Relaxed structures: Ca2Cd2AlAs

In Ca2Cd2AlAs, one As atom in 6 (next to 3 Ca and 6 Cd) was replaced by Ge or Pb. All runs used one cell of 36 atoms, in which the atoms and the lattice relaxed.

Ge substituting for As (next to 3 Ca and 6 Cd) in Ca2Cd2AlAs (P-6), 1 in 6, relaxed in PBEsol (VASP):
{"group": "P-6", "cell": {"a": 7.436, "c": 17.308}, "sites": [["Al", "2g", 0, 0, 0.2492], ["Al", "2h", "1/3", "2/3", 0.1217], ["Al", "2h", "1/3", "2/3", 0.3794], ["As", "1b", 0, 0, 0.5], ["As", "2i", "2/3", "1/3", 0.124], ["As", "2i", "2/3", "1/3", 0.3767], ["Ca", "3j", 0.4181, 0.4046, 0], ["Ca", "3k", 0.4107, 0.3975, 0.5], ["Ca", "6l", 0.4296, 0.4182, 0.2489], ["Cd", "6l", 0.0231, 0.2622, 0.3687], ["Cd", "6l", 0.0234, 0.2601, 0.1266], ["Ge", "1a", 0, 0, 0]]}

Pb substituting for As (next to 3 Ca and 6 Cd) in Ca2Cd2AlAs (P-6), 1 in 6, relaxed in PBEsol (VASP):
{"group": "P-6", "cell": {"a": 7.455, "c": 17.503}, "sites": [["Al", "2g", 0, 0, 0.2522], ["Al", "2h", "1/3", "2/3", 0.1261], ["Al", "2h", "1/3", "2/3", 0.3806], ["As", "1b", 0, 0, 0.5], ["As", "2i", "2/3", "1/3", 0.1263], ["As", "2i", "2/3", "1/3", 0.3781], ["Ca", "3j", 0.4371, 0.4278, 0], ["Ca", "3k", 0.4104, 0.3972, 0.5], ["Ca", "6l", 0.4284, 0.4165, 0.2522], ["Cd", "6l", 0.0227, 0.2652, 0.134], ["Cd", "6l", 0.0234, 0.2624, 0.3706], ["Pb", "1a", 0, 0, 0]]}
